Crystal record: Na2YScS4 (P2/m)

This crystal was derived from Na2YScSe4 (P2/m) by replacing Se by S.

Method
We optimised the atoms and lattice with plane-wave r2SCAN in our DFT code, keeping the symmetry. For comparison we relaxed it with the hybrid HSE06 (our DFT code), PBEsol (our DFT code) and the machine-learned potential MACE-MPA-0.

Computing times, on virtual CPUs of a shared AMD EPYC server
Method | k-points | One run
r2SCAN (our DFT code) | 4×6×4 | 36 s on 1 CPU
PBEsol (our DFT code) | 4×6×4 | 22 s on 1 CPU
r2SCAN+D3(BJ) (our DFT code) | 4×6×4 | 18 s on 1 CPU
RS-DDH (VASP) | 2×4×2 | not given
HSE06 (our DFT code) | 3×4×3 | 42 s on 1 CPU
MACE-MPA-0 | n/a | under 1 s on 1 CPU
One run is the wall time to compute the 8-atom cell from scratch, at fixed geometry with those k-points, plus any analysis of its bands, orbitals and charges, which differs between methods. One run of RS-DDH (VASP) leaves out the run for its permittivity. Semilocal runs correct the energies, forces and stresses of HSE06 (our DFT code) for a coarse k-mesh, and a single run's time leaves them out.

The formation energy's elemental references include the S8 molecule. The HSE06 k-mesh is coarse, which can put its gap about 0.05 eV off.

Structure
The crystal is monoclinic, P2/m (No. 10), with a = 6.704 Å, b = 3.872 Å, c = 6.964 Å, β = 108.7°. Its sites are Na 1a (0, 0, 0), 1e (1/2, 1/2, 0); Sc 1g (1/2, 0, 1/2); S 2m (0.253, 0, 0.726), 2n (0.271, 1/2, 0.280); Y 1f (0, 1/2, 1/2). Na has 6 S at 2.84 to 2.94 Å; Y has 6 S at 2.72 Å; Sc has 6 S at 2.62 to 2.63 Å.

Properties
Property | r2SCAN | HSE06 | PBEsol | MACE-MPA-0
Band gap (eV) | 2.28 | 2.93 | 1.77 | n/a
Formation energy (eV/atom) | −2.098 | −2.007 | −1.843 | −1.798
Volume per atom (Å³) | 21.40 | 21.42 | 20.89 | 21.89
Mean static permittivity | 14.0 | n/a | 15.2 | n/a
Bulk modulus (GPa) | n/a | 52 | 52 | 44
Harmonic-mean hole mass (m_e) | 0.56 | 0.53 | 0.51 | n/a
Mean electronic permittivity | 5.10 | n/a | 5.81 | n/a
Shear modulus (GPa) | n/a | 34 | 34 | 27
Debye temperature from elasticity (K) | n/a | 401 | 398 | 361

In r2SCAN the gap is nearly direct; the valence edge is mainly S p; the conduction edge is mainly Sc d and Y d.

Stability
At 0 K, r2SCAN finds no imaginary vibration at the zone centre.